Computed properties of CdSiS3 (R-3)

This crystal was derived from ZnSiO3 (R-3) by replacing O by S, then replacing Zn by Cd.

How was it computed?
VASP relaxed the cell in HSE06+D3, with PBE PAW potentials (Si, S, Cd), a 450 eV cutoff, Gaussian smearing of 0.02 eV, 25% exact exchange screened at 0.2 1/Å, and energies, forces and stresses corrected to twice the k-points along each axis by r2SCAN's change. A copy was also relaxed with r2SCAN+D3(BJ) (our DFT code).

Computing times, on virtual CPUs of a shared AMD EPYC server
Method | k-points | One run
HSE06+D3 (VASP) | 2×2×2 | not given
r2SCAN+D3(BJ) (our DFT code) | 6×6×6 | 60 s on 1 CPU
r2SCAN+D3(BJ)-ATM (our DFT code) | 6×6×6 | 37 s on 1 CPU
DD-RSH-CAM (VASP) | 3×3×3 | not given
G0W0@r2SCAN (VASP) | 3×3×3 | not given
evGW0@r2SCAN (VASP) | 2×2×2 | not given
One run is the wall time to compute the 10-atom cell from scratch, at fixed geometry with those k-points, plus any analysis of its bands, orbitals and charges, which differs between methods. One run of DD-RSH-CAM (VASP) leaves out the run for its permittivity. Semilocal runs correct the energies, forces and stresses of HSE06+D3 (VASP) for a coarse k-mesh, and a single run's time leaves them out.

The formation energy's elemental references include the S8 molecule. HSE06+D3 (VASP): In tests on layered crystals, this functional mostly had a layer's own lattice within 1%, but put the layers 2 to 3% too far apart. The HSE06+D3 k-mesh is coarse, which can put its gap about 0.1 eV off.

Where are the atoms?
The crystal is trigonal (R-3). Its primitive cell in POSCAR format:
CdSiS3
1.0
3.0352 1.7524 5.8348
-3.0352 1.7524 5.8348
0 -3.5047 5.8348
S Si Cd
6 2 2
Direct
0.4667 0.6924 0.0654
0.5333 0.3076 0.9346
0.6924 0.0654 0.4667
0.3076 0.9346 0.5333
0.0654 0.4667 0.6924
0.9346 0.5333 0.3076
0.6631 0.6631 0.6631
0.3369 0.3369 0.3369
0.8732 0.8732 0.8732
0.1268 0.1268 0.1268

What does the calculation predict?
Property | Method and value
Band gap (eV) | HSE06+D3 gives 2.35, r2SCAN+D3(BJ) gives 1.70
Formation energy (eV/atom) | r2SCAN+D3(BJ) gives −0.703
Volume per atom (Å³) | HSE06+D3 gives 18.62, r2SCAN+D3(BJ) gives 18.71

In HSE06+D3 the gap is indirect. The self-consistent evGW0@r2SCAN in the program VASP gives a band gap of 2.52 eV. rVV10 in our DFT code disagrees on the band gap, giving 0.92 eV. optPBE-vdW typically makes a semiconductor's gap 1.0 eV too narrow. OptPBE-vdW in the program VASP disagrees on the band gap, giving 1.04 eV.

What is known of its stability?
At 0 K, HSE06+D3 finds no imaginary vibration at the zone centre.